Computed properties of GdCuO2 (R-3m)

The starting structure is a calculated one, made by putting other elements into a structure from the Materials Project or the Crystallography Open Database and relaxing it with the learned potential PET-OMat.

Method
PBEsol: plane-wave DFT (VASP), gave the structure
HSE06: hybrid DFT (VASP), relaxed for itself
PBEsol+U+SOC: plane-wave DFT (VASP; U = 4 eV on Cu d, U = 6 eV on Gd f), at the PBEsol geometry

Computing times, on virtual CPUs of a shared Intel Xeon server
Method | k-points | One run
PBEsol (VASP) | 10×10×10 | 98 s on 4 CPUs
PBEsol+U+SOC (VASP) | 10×10×10 | 22 min on 6 CPUs
r2SCAN (VASP) | 10×10×10 | 2.4 min on 16 CPUs
DD-r2SCANH (VASP) | 6×6×6 | 28 min on 16 CPUs
HSE06 (VASP) | 4×4×4 | 10 min on 16 CPUs
One run is the wall time to compute the 4-atom cell from scratch, at fixed geometry with those k-points, plus any analysis of its bands, orbitals and charges, which differs between methods. One run of DD-r2SCANH (VASP) leaves out the run for its permittivity. Semilocal runs correct the energies, forces and stresses of HSE06 (VASP) for a coarse k-mesh, and a single run's time leaves them out.

PBEsol: Without U the 4f levels lie too near the Fermi level. HSE06: An open 4f shell can settle in one of several states. PBEsol+U+SOC: An open 4f shell can settle in one of several states; under U, a partly filled d shell can settle in a state that isn't the lowest; the spins' axis needn't be the easy one; the orbital moments and any gap depend on which of an open shell's states the run finds, which needn't be the lowest. The HSE06 k-mesh is coarse, which can put its gap about 0.05 eV off. Bulk GdCuO2 was computed with parallel spins. At its relaxed geometry under PBEsol, one antiparallel start ends within 15 meV per magnetic atom, so the true order is left open.

Structure
The crystal is trigonal (R-3m). Its primitive cell in POSCAR format:
GdCuO2
1.0
-3.5892 0 0
1.7946 -3.1084 0
1.7946 1.0361 5.6429
O Cu Gd
2 1 1
Direct
0.7872 0.3936 0.1808
0.2128 0.6064 0.8192
0 0.5 0.5
0 0 0

Stability
At 0 K, the machine-learned potential SevenNet-l3i5 finds no imaginary vibration in a supercell of 32 atoms.

Properties
Band gap (eV): PBEsol gives 2.13, HSE06 gives 3.88, PBEsol+U+SOC gives 2.84
Formation energy (eV/atom): PBEsol gives −2.379, HSE06 gives −2.467
Spin moment per atom (μB): PBEsol gives 1.75, HSE06 gives 1.75, PBEsol+U+SOC gives 1.74
Volume per atom (Å³): PBEsol gives 15.74, HSE06 gives 16.13

In PBEsol the valence edge is mainly Cu d and O p; the conduction edge is mainly Gd f.